Relaxed structures: Sr2PtZn3Ge4

One point defect at a time was put into Sr2PtZn3Ge4: Ge vacancy (site 1 of 3); Pt-on-Ge antisite (site 1 of 3). The perfect cell has 30 atoms. Its lattice was held, and the atoms relaxed.

Sr2PtZn3Ge4 (P-4m2), relaxed in r2SCAN:
{"group": "P-4m2", "cell": {"a": 4.392, "c": 10.412}, "sites": [["Ge", "1c", 0.5, 0.5, 0.5], ["Ge", "1d", 0, 0, 0.5], ["Ge", "2g", 0, 0.5, 0.1261], ["Pt", "1a", 0, 0, 0], ["Sr", "2g", 0, 0.5, 0.7524], ["Zn", "1b", 0.5, 0.5, 0], ["Zn", "2g", 0, 0.5, 0.3678]]}

Sr2PtZn3Ge4 (P-4m2), relaxed in PBEsol:
{"group": "P-4m2", "cell": {"a": 4.358, "c": 10.345}, "sites": [["Ge", "1c", 0.5, 0.5, 0.5], ["Ge", "1d", 0, 0, 0.5], ["Ge", "2g", 0, 0.5, 0.1267], ["Pt", "1a", 0, 0, 0], ["Sr", "2g", 0, 0.5, 0.7523], ["Zn", "1b", 0.5, 0.5, 0], ["Zn", "2g", 0, 0.5, 0.3672]]}

A neutral Ge vacancy (site 1 of 3) in Sr2PtZn3Ge4 (P-4m2), 30-atom cell, relaxed in r2SCAN:
{"group": "C222", "cell": {"a": 6.212, "b": 18.636, "c": 10.412}, "sites": [["Ge", "2d", 0, 0, 0.5], ["Ge", "4h", 0, 0.17, 0.5], ["Ge", "4h", 0, 0.3358, 0.5], ["Ge", "4k", 0.25, 0.25, 0.1231], ["Ge", "8l", 0.2497, 0.4182, 0.8697], ["Pt", "2a", 0, 0, 0], ["Pt", "4g", 0, 0.337, 0], ["Sr", "4k", 0.25, 0.25, 0.7538], ["Sr", "8l", 0.2495, 0.0842, 0.2496], ["Zn", "2b", 0, 0.5, 0], ["Zn", "4g", 0, 0.1646, 0], ["Zn", "4k", 0.25, 0.25, 0.3669], ["Zn", "8l", 0.2418, 0.0848, 0.6267]]}

A neutral Ge vacancy (site 1 of 3) in Sr2PtZn3Ge4 (P-4m2), 30-atom cell, relaxed in PBEsol:
{"group": "C222", "cell": {"a": 6.163, "b": 18.489, "c": 10.345}, "sites": [["Ge", "2d", 0, 0, 0.5], ["Ge", "4h", 0, 0.1689, 0.5], ["Ge", "4h", 0, 0.3354, 0.5], ["Ge", "4k", 0.25, 0.25, 0.1233], ["Ge", "8l", 0.2493, 0.4183, 0.8686], ["Pt", "2a", 0, 0, 0], ["Pt", "4g", 0, 0.337, 0], ["Sr", "4k", 0.25, 0.25, 0.7532], ["Sr", "8l", 0.2483, 0.0844, 0.2495], ["Zn", "2b", 0, 0.5, 0], ["Zn", "4g", 0, 0.1642, 0], ["Zn", "4k", 0.25, 0.25, 0.3662], ["Zn", "8l", 0.2468, 0.0833, 0.6265]]}

A neutral Pt-on-Ge antisite (site 1 of 3) in Sr2PtZn3Ge4 (P-4m2), 30-atom cell, relaxed in r2SCAN:
{"group": "C222", "cell": {"a": 6.212, "b": 18.636, "c": 10.412}, "sites": [["Ge", "2d", 0, 0, 0.5], ["Ge", "4h", 0, 0.1632, 0.5], ["Ge", "4h", 0, 0.3461, 0.5], ["Ge", "4k", 0.25, 0.25, 0.1342], ["Ge", "8l", 0.2482, 0.0849, 0.8771], ["Pt", "2a", 0, 0, 0], ["Pt", "2c", 0, 0.5, 0.5], ["Pt", "4g", 0, 0.3302, 0], ["Sr", "4k", 0.25, 0.25, 0.7437], ["Sr", "8l", 0.2494, 0.416, 0.2448], ["Zn", "2b", 0, 0.5, 0], ["Zn", "4g", 0, 0.1725, 0], ["Zn", "4k", 0.25, 0.25, 0.3786], ["Zn", "8l", 0.2441, 0.0798, 0.6361]]}

A neutral Pt-on-Ge antisite (site 1 of 3) in Sr2PtZn3Ge4 (P-4m2), 30-atom cell, relaxed in PBEsol:
{"group": "C222", "cell": {"a": 6.163, "b": 18.489, "c": 10.345}, "sites": [["Ge", "2d", 0, 0, 0.5], ["Ge", "4h", 0, 0.1631, 0.5], ["Ge", "4h", 0, 0.3453, 0.5], ["Ge", "4k", 0.25, 0.25, 0.1358], ["Ge", "8l", 0.248, 0.0852, 0.877], ["Pt", "2a", 0, 0, 0], ["Pt", "2c", 0, 0.5, 0.5], ["Pt", "4g", 0, 0.3297, 0], ["Sr", "4k", 0.25, 0.25, 0.7436], ["Sr", "8l", 0.2492, 0.4161, 0.2448], ["Zn", "2b", 0, 0.5, 0], ["Zn", "4g", 0, 0.1729, 0], ["Zn", "4k", 0.25, 0.25, 0.3785], ["Zn", "8l", 0.2451, 0.0797, 0.6373]]}
